Relaxed structures: GeSb2S4

A uniaxial stress strained GeSb2S4 along [0001]. Positive strain is tensile. The atoms and the rest of the lattice relaxed, so that the only stress is the imposed one.

GeSb2S4 (R3m), -1% uniaxial strain along [0001], relaxed in r2SCAN+rVV10 (our DFT code):
{"group": "R3m", "cell": {"a": 3.842, "c": 38.015}, "sites": [["Ge", "3a", 0, 0, 0.4323], ["S", "3a", 0, 0, 0.1295], ["S", "3a", 0, 0, 0.2881], ["S", "3a", 0, 0, 0.7077], ["S", "3a", 0, 0, 0.868], ["Sb", "3a", 0, 0, 0.0019], ["Sb", "3a", 0, 0, 0.5724]]}

GeSb2S4 (R3m), -1% uniaxial strain along [0001], relaxed in rVV10 (our DFT code):
{"group": "R3m", "cell": {"a": 3.934, "c": 37.793}, "sites": [["Ge", "3a", 0, 0, 0.5659], ["S", "3a", 0, 0, 0.1342], ["S", "3a", 0, 0, 0.2918], ["S", "3a", 0, 0, 0.7123], ["S", "3a", 0, 0, 0.8681], ["Sb", "3a", 0, 0, 0.4295], ["Sb", "3a", 0, 0, 0.9982]]}

GeSb2S4 (R3m), -1% uniaxial strain along [0001], relaxed in LDA (CP2K):
{"group": "R3m", "cell": {"a": 3.816, "c": 35.734}, "sites": [["Ge", "3a", 0, 0, 0.4327], ["S", "3a", 0, 0, 0.132], ["S", "3a", 0, 0, 0.2878], ["S", "3a", 0, 0, 0.7125], ["S", "3a", 0, 0, 0.8621], ["Sb", "3a", 0, 0, 0.0033], ["Sb", "3a", 0, 0, 0.5695]]}

GeSb2S4 (R3m), -0.5% uniaxial strain along [0001], relaxed in r2SCAN+rVV10 (our DFT code):
{"group": "R3m", "cell": {"a": 3.839, "c": 38.207}, "sites": [["Ge", "3a", 0, 0, 0.4323], ["S", "3a", 0, 0, 0.1294], ["S", "3a", 0, 0, 0.2881], ["S", "3a", 0, 0, 0.7074], ["S", "3a", 0, 0, 0.8683], ["Sb", "3a", 0, 0, 0.0017], ["Sb", "3a", 0, 0, 0.5726]]}

GeSb2S4 (R3m), -0.5% uniaxial strain along [0001], relaxed in rVV10 (our DFT code):
{"group": "R3m", "cell": {"a": 3.931, "c": 37.984}, "sites": [["Ge", "3a", 0, 0, 0.5659], ["S", "3a", 0, 0, 0.134], ["S", "3a", 0, 0, 0.2921], ["S", "3a", 0, 0, 0.7123], ["S", "3a", 0, 0, 0.8681], ["Sb", "3a", 0, 0, 0.4293], ["Sb", "3a", 0, 0, 0.9983]]}

GeSb2S4 (R3m), -0.5% uniaxial strain along [0001], relaxed in LDA (CP2K):
{"group": "R3m", "cell": {"a": 3.811, "c": 35.914}, "sites": [["Ge", "3a", 0, 0, 0.4326], ["S", "3a", 0, 0, 0.1319], ["S", "3a", 0, 0, 0.2878], ["S", "3a", 0, 0, 0.7124], ["S", "3a", 0, 0, 0.8624], ["Sb", "3a", 0, 0, 0.0032], ["Sb", "3a", 0, 0, 0.5697]]}

GeSb2S4 (R3m), +0.5% uniaxial strain along [0001], relaxed in r2SCAN+rVV10 (our DFT code):
{"group": "R3m", "cell": {"a": 3.833, "c": 38.591}, "sites": [["Ge", "3a", 0, 0, 0.4323], ["S", "3a", 0, 0, 0.1292], ["S", "3a", 0, 0, 0.2882], ["S", "3a", 0, 0, 0.7069], ["S", "3a", 0, 0, 0.869], ["Sb", "3a", 0, 0, 0.0015], ["Sb", "3a", 0, 0, 0.573]]}

GeSb2S4 (R3m), +0.5% uniaxial strain along [0001], relaxed in rVV10 (our DFT code):
{"group": "R3m", "cell": {"a": 3.922, "c": 38.366}, "sites": [["Ge", "3a", 0, 0, 0.4341], ["S", "3a", 0, 0, 0.1316], ["S", "3a", 0, 0, 0.2877], ["S", "3a", 0, 0, 0.7074], ["S", "3a", 0, 0, 0.8666], ["Sb", "3a", 0, 0, 0.0015], ["Sb", "3a", 0, 0, 0.571]]}

GeSb2S4 (R3m), +0.5% uniaxial strain along [0001], relaxed in LDA (CP2K):
{"group": "R3m", "cell": {"a": 3.803, "c": 36.275}, "sites": [["Ge", "3a", 0, 0, 0.4324], ["S", "3a", 0, 0, 0.1315], ["S", "3a", 0, 0, 0.2879], ["S", "3a", 0, 0, 0.712], ["S", "3a", 0, 0, 0.863], ["Sb", "3a", 0, 0, 0.0031], ["Sb", "3a", 0, 0, 0.5701]]}

GeSb2S4 (R3m), +1% uniaxial strain along [0001], relaxed in r2SCAN+rVV10 (our DFT code):
{"group": "R3m", "cell": {"a": 3.83, "c": 38.783}, "sites": [["Ge", "3a", 0, 0, 0.4323], ["S", "3a", 0, 0, 0.1291], ["S", "3a", 0, 0, 0.2882], ["S", "3a", 0, 0, 0.7066], ["S", "3a", 0, 0, 0.8693], ["Sb", "3a", 0, 0, 0.0014], ["Sb", "3a", 0, 0, 0.5732]]}

GeSb2S4 (R3m), +1% uniaxial strain along [0001], relaxed in rVV10 (our DFT code):
{"group": "R3m", "cell": {"a": 3.919, "c": 38.556}, "sites": [["Ge", "3a", 0, 0, 0.566], ["S", "3a", 0, 0, 0.1331], ["S", "3a", 0, 0, 0.2928], ["S", "3a", 0, 0, 0.7122], ["S", "3a", 0, 0, 0.8685], ["Sb", "3a", 0, 0, 0.4288], ["Sb", "3a", 0, 0, 0.9986]]}

GeSb2S4 (R3m), +1% uniaxial strain along [0001], relaxed in LDA (CP2K):
{"group": "R3m", "cell": {"a": 3.8, "c": 36.456}, "sites": [["Ge", "3a", 0, 0, 0.4323], ["S", "3a", 0, 0, 0.1312], ["S", "3a", 0, 0, 0.2879], ["S", "3a", 0, 0, 0.7118], ["S", "3a", 0, 0, 0.8634], ["Sb", "3a", 0, 0, 0.0031], ["Sb", "3a", 0, 0, 0.5703]]}

GeSb2S4 (R3m), +1% uniaxial strain along [0001], other dimensions held, relaxed in r2SCAN+rVV10 (our DFT code):
{"group": "R3m", "cell": {"a": 3.836, "c": 38.783}, "sites": [["Ge", "3a", 0, 0, 0.4322], ["S", "3a", 0, 0, 0.129], ["S", "3a", 0, 0, 0.2882], ["S", "3a", 0, 0, 0.7065], ["S", "3a", 0, 0, 0.8694], ["Sb", "3a", 0, 0, 0.0013], ["Sb", "3a", 0, 0, 0.5733]]}

GeSb2S4 (R3m), +1% uniaxial strain along [0001], other dimensions held, relaxed in rVV10 (our DFT code):
{"group": "R3m", "cell": {"a": 3.926, "c": 38.556}, "sites": [["Ge", "3a", 0, 0, 0.434], ["S", "3a", 0, 0, 0.1315], ["S", "3a", 0, 0, 0.2878], ["S", "3a", 0, 0, 0.7071], ["S", "3a", 0, 0, 0.867], ["Sb", "3a", 0, 0, 0.0014], ["Sb", "3a", 0, 0, 0.5713]]}

GeSb2S4 (R3m), +1% uniaxial strain along [0001], other dimensions held, relaxed in LDA (CP2K):
{"group": "R3m", "cell": {"a": 3.808, "c": 36.456}, "sites": [["Ge", "3a", 0, 0, 0.5677], ["S", "3a", 0, 0, 0.1365], ["S", "3a", 0, 0, 0.2884], ["S", "3a", 0, 0, 0.7121], ["S", "3a", 0, 0, 0.8688], ["Sb", "3a", 0, 0, 0.4296], ["Sb", "3a", 0, 0, 0.997]]}
